Hexagonal TaMo2SnSe8 from first principles

This crystal was modelled from TaMo2SnS8 (P-6m2; itself made from MoS2 by substitution) by replacing S by Se.

Structure relaxed by PBE+D3(BJ) in the program GPAW. Relaxed separately: LDA (our DFT code).

Computing times, on virtual CPUs of a shared Intel Xeon (Granite Rapids) server
Method | k-points | One run
PBE+D3(BJ) (GPAW) | 11×11×2 | not given
LDA (our DFT code) | 11×11×2 | 1.8 min on 1 CPU
r2SCAN (our DFT code) | 11×11×2 | 4.8 min on 1 CPU
One run is the wall time to compute the 12-atom cell from scratch, at fixed geometry with those k-points, plus any analysis of its bands, orbitals and charges, which differs between methods.

The density of states is a broadened average over interpolated bands, and can be 20% or more from the value at the Fermi level itself.

The crystal is hexagonal (P-6m2). Its primitive cell in POSCAR format:
TaMo2SnSe8
1.0
3.3918 0 0
-1.6959 2.9374 0
0 0 25.6604
Se Mo Sn Ta
8 2 1 1
Direct
0.3333 0.6667 0.9257
0 0 0.8092
0.3333 0.6667 0.0743
0 0 0.6819
0.3333 0.6667 0.434
0 0 0.3181
0.3333 0.6667 0.566
0 0 0.1908
0.3333 0.6667 0.7455
0.3333 0.6667 0.2545
0 0 0
0 0 0.5

Property | Method and value
Formation energy (eV/atom) | PBE+D3(BJ) gives −0.505, LDA gives −0.529
Volume per atom (Å³) | PBE+D3(BJ) gives 21.30, LDA gives 20.83
Density of states within 0.4 eV of E_F (states/eV per atom) | PBE+D3(BJ) gives 0.37, LDA gives 0.36

It has no band gap in PBE+D3(BJ), and the states at the Fermi level are mainly Se p and Ta d.